Relaxed structures: Nb4Mn4Ru4Al3Ga

In Nb4Mn4Ru4Al3Ga, every Mn atom was replaced by Ti, V or Fe. Each began in the structure of Nb4Mn4Ru4Al3Ga, and the atoms and the lattice relaxed within its symmetry.

Nb4Mn4Ru4Al3Ga (P-43m), spin-polarized, relaxed in r2SCAN (VASP):
{"group": "P-43m", "cell": {"a": 6.084}, "sites": [["Al", "3c", 0, 0.5, 0.5], ["Ga", "1a", 0, 0, 0], ["Mn", "4e", 0.2499, 0.2499, 0.2499], ["Nb", "1b", 0.5, 0.5, 0.5], ["Nb", "3d", 0, 0, 0.5], ["Ru", "4e", 0.2525, 0.2525, 0.7475]]}

Nb4Ti4Ru4Al3Ga (P-43m), spin-polarized, relaxed in PBEsol (GPAW):
{"group": "P-43m", "cell": {"a": 6.24}, "sites": [["Al", "3c", 0, 0.5, 0.5], ["Ga", "1a", 0, 0, 0], ["Nb", "1b", 0.5, 0.5, 0.5], ["Nb", "3d", 0, 0, 0.5], ["Ru", "4e", 0.2516, 0.2516, 0.7484], ["Ti", "4e", 0.2486, 0.2486, 0.2486]]}

Nb4V4Ru4Al3Ga (P-43m), spin-polarized, relaxed in PBEsol (GPAW):
{"group": "P-43m", "cell": {"a": 6.178}, "sites": [["Al", "3c", 0, 0.5, 0.5], ["Ga", "1a", 0, 0, 0], ["Nb", "1b", 0.5, 0.5, 0.5], ["Nb", "3d", 0, 0, 0.5], ["Ru", "4e", 0.2508, 0.2508, 0.7492], ["V", "4e", 0.2494, 0.2494, 0.2494]]}

Nb4Fe4Ru4Al3Ga (P-43m), relaxed in PBEsol (GPAW):
{"group": "P-43m", "cell": {"a": 6.008}, "sites": [["Al", "3c", 0, 0.5, 0.5], ["Fe", "4e", 0.2505, 0.2505, 0.2505], ["Ga", "1a", 0, 0, 0], ["Nb", "1b", 0.5, 0.5, 0.5], ["Nb", "3d", 0, 0, 0.5], ["Ru", "4e", 0.2508, 0.2508, 0.7492]]}

Nb4V4Ru4Al3Ga (P-43m), held on the lattice of Nb4Mn4Ru4Al3Ga, spin-polarized, relaxed in r2SCAN (VASP):
{"group": "P-43m", "cell": {"a": 6.084}, "sites": [["Al", "3c", 0, 0.5, 0.5], ["Ga", "1a", 0, 0, 0], ["Nb", "1b", 0.5, 0.5, 0.5], ["Nb", "3d", 0, 0, 0.5], ["Ru", "4e", 0.2509, 0.2509, 0.7491], ["V", "4e", 0.2496, 0.2496, 0.2496]]}

Nb4V4Ru4Al3Ga (P-43m), held on the lattice of Nb4Mn4Ru4Al3Ga, spin-polarized, relaxed in PBEsol (GPAW):
{"group": "P-43m", "cell": {"a": 6.041}, "sites": [["Al", "3c", 0, 0.5, 0.5], ["Ga", "1a", 0, 0, 0], ["Nb", "1b", 0.5, 0.5, 0.5], ["Nb", "3d", 0, 0, 0.5], ["Ru", "4e", 0.2509, 0.2509, 0.7491], ["V", "4e", 0.2496, 0.2496, 0.2496]]}
